Crystal record: MgThI6 (P-31m)

The starting structure is a calculated one from the Alexandria database (agm005747956).

How was it computed?
We optimised the atoms and lattice with plane-wave r2SCAN+D3(BJ) in our DFT code, keeping the symmetry. For comparison we relaxed it with the hybrid HSE06+D3(BJ) (our DFT code) and rVV10 (our DFT code).

Computing times, on virtual CPUs of a shared AMD EPYC server
Method | k-points | One run
r2SCAN+D3(BJ) (our DFT code) | 4×4×4 | 43 s on 1 CPU
rVV10 (our DFT code) | 4×4×4 | 24 s on 1 CPU
r2SCAN+rVV10 (VASP) | 4×4×4 | not given
DD-r2SCANH (VASP) | 3×3×2 | not given
HSE06+D3(BJ) (our DFT code) | 3×3×3 | 52 s on 2 CPUs
One run is the wall time to compute the 8-atom cell from scratch, at fixed geometry with those k-points, plus any analysis of its bands, orbitals and charges, which differs between methods. One run of DD-r2SCANH (VASP) leaves out the run for its permittivity. Semilocal runs correct the energies, forces and stresses of HSE06+D3(BJ) (our DFT code) for a coarse k-mesh, and a single run's time leaves them out.

Spin-orbit coupling is left out of the properties listed below, though the crystal holds I and Th. The formation energy's elemental references include the I2 molecule. HSE06+D3(BJ) (our DFT code): In tests on layered crystals, this functional made a layer's own lattice about 1% too small, and put the layers about 3% too close. The HSE06+D3(BJ) k-mesh is coarse, which can put its gap about 0.05 eV off.

What does the calculation predict?
Property | Method and value
Band gap (eV) | r2SCAN+D3(BJ) gives 2.98, HSE06+D3(BJ) gives 3.24, rVV10 gives 2.41
Formation energy (eV/atom) | r2SCAN+D3(BJ) gives −1.581, rVV10 gives −1.500
Volume per atom (Å³) | r2SCAN+D3(BJ) gives 43.28, HSE06+D3(BJ) gives 39.86, rVV10 gives 42.16
Bulk modulus (GPa) | HSE06+D3(BJ) gives 14, rVV10 gives 13

In r2SCAN+D3(BJ) the gap is direct; the valence edge is mainly I p; the conduction edge is mainly Th d. BEEF-vdW in the program VASP disagrees on the volume per atom, giving 48.80 Å³. The hybrid DD-r2SCANH in the program VASP disagrees on the band gap, giving 4.39 eV.

What is known of its stability?
At 0 K, r2SCAN+D3(BJ) finds no imaginary vibration at the zone centre.

Where are the atoms?
The crystal is trigonal (P-31m). Its primitive cell in POSCAR format:
MgThI6
1.0
7.381 0 0
-3.6905 6.3922 0
0 0 7.3388
Mg I Th
1 6 1
Direct
0 0 0
0.3231 0 0.2362
0.6769 0 0.7638
0 0.3231 0.2362
0 0.6769 0.7638
0.6769 0.6769 0.2362
0.3231 0.3231 0.7638
0 0 0.5